Relaxed structures: La2ScAlO6

In La2ScAlO6, every La atom was replaced by Y, In or Bi. Each began in the structure of La2ScAlO6, and the atoms and the lattice relaxed within its symmetry.

Y2ScAlO6 (P-6m2), held on the lattice of La2ScAlO6, relaxed in PBEsol (VASP):
{"group": "P-6m2", "cell": {"a": 3.724, "c": 11.728}, "sites": [["Al", "1a", 0, 0, 0], ["O", "1e", "2/3", "1/3", 0], ["O", "1f", "2/3", "1/3", 0.5], ["O", "2g", 0, 0, 0.1533], ["O", "2h", "1/3", "2/3", 0.321], ["Sc", "1d", "1/3", "2/3", 0.5], ["Y", "2i", "2/3", "1/3", 0.2346]]}
